Relaxed structures: Ge3Si3N8

One point defect at a time was put into Ge3Si3N8: N vacancy (next to 2 Ge and 1 Si); N vacancy (next to 3 Si); H interstitial. The perfect cell has 28 atoms. Its lattice was held, and the atoms relaxed.

Ge3Si3N8 (P-6), relaxed in PBE (Quantum ESPRESSO):
{"group": "P-6", "cell": {"a": 7.891, "c": 3.017}, "sites": [["Ge", "3j", 0.0654, 0.5622, 0], ["N", "1b", 0, 0, 0.5], ["N", "1c", "1/3", "2/3", 0], ["N", "3j", 0.321, 0.0284, 0], ["N", "3k", 0.3694, 0.3501, 0.5], ["Si", "3k", 0.2532, 0.0953, 0.5]]}

A neutral N vacancy (next to 2 Ge and 1 Si) in Ge3Si3N8 (P-6), 28-atom cell, spin-polarized, relaxed in PBE (Quantum ESPRESSO):
27
Lattice="0 0 6.034 7.8909 0 0 -3.9455 6.8338 0" pbc="T T T"
Ge 2.29 1.667 0.956
N -1.05 2.335 0.983
N 3.986 2.3 0.952
Ge 4.228 4.111 0.97
N 2.429 4.721 0.984
N -1.406 6.639 1.003
Ge 5.407 1.009 1.129
N 1.409 2.46 2.491
Si -0.407 2.849 2.491
Si 1.636 4.396 2.491
N -0.061 4.571 2.491
N 5.074 4.718 2.491
Si -1.384 5.703 2.491
Ge 5.407 1.009 3.853
Ge 2.29 1.667 4.026
N -1.05 2.335 3.999
N 3.986 2.3 4.03
Ge 4.228 4.111 4.012
N 2.429 4.721 3.998
N -1.406 6.639 3.979
N 5.469 0.11 5.508
N 1.289 2.072 5.508
Si -0.294 2.824 5.508
N -0.03 4.577 5.508
N 5.056 4.773 5.508
Si 1.602 5.234 5.508
Si -1.369 5.707 5.508

A neutral N vacancy (next to 3 Si) in Ge3Si3N8 (P-6), 28-atom cell, spin-polarized, relaxed in PBE (Quantum ESPRESSO):
{"group": "P-6", "cell": {"a": 7.891, "c": 6.034}, "sites": [["Ge", "6l", 0.0647, 0.5578, 0.2506], ["N", "1a", 0, 0, 0], ["N", "2h", "1/3", "2/3", 0.2506], ["N", "3j", 0.3745, 0.3537, 0], ["N", "3k", 0.3772, 0.353, 0.5], ["N", "6l", 0.3143, 0.0271, 0.2502], ["Si", "3j", 0.2539, 0.0991, 0], ["Si", "3k", 0.2437, 0.0948, 0.5]]}

A neutral H interstitial in Ge3Si3N8 (P-6), 28-atom cell, relaxed in PBE (Quantum ESPRESSO):
29
Lattice="0 0 6.034 7.8909 0 0 -3.9455 6.8338 0" pbc="T T T"
Ge 5.254 1.143 0.955
H -0.376 1.329 0.955
Ge 2.226 1.622 0.955
N -0.897 2.233 0.955
N 3.904 2.365 0.955
Ge 4.159 4.186 0.955
N 2.405 4.807 0.955
N -1.365 6.596 0.955
N 5.449 0.127 2.479
N 1.3 2.063 2.49
Si -0.199 2.892 2.546
N -0.007 4.594 2.457
N 5.071 4.703 2.457
Si 1.619 5.237 2.476
Si -1.379 5.672 2.459
Ge 5.394 1.179 3.972
Ge 2.259 1.585 3.972
N 3.947 2.304 3.972
N -1.072 2.403 3.972
Ge 4.189 4.129 3.972
N 2.43 4.774 3.972
N -1.386 6.577 3.972
Si -0.199 2.892 5.398
N 5.449 0.127 5.465
N 1.3 2.063 5.454
N -0.007 4.594 5.487
N 5.071 4.703 5.487
Si 1.619 5.237 5.468
Si -1.379 5.672 5.485
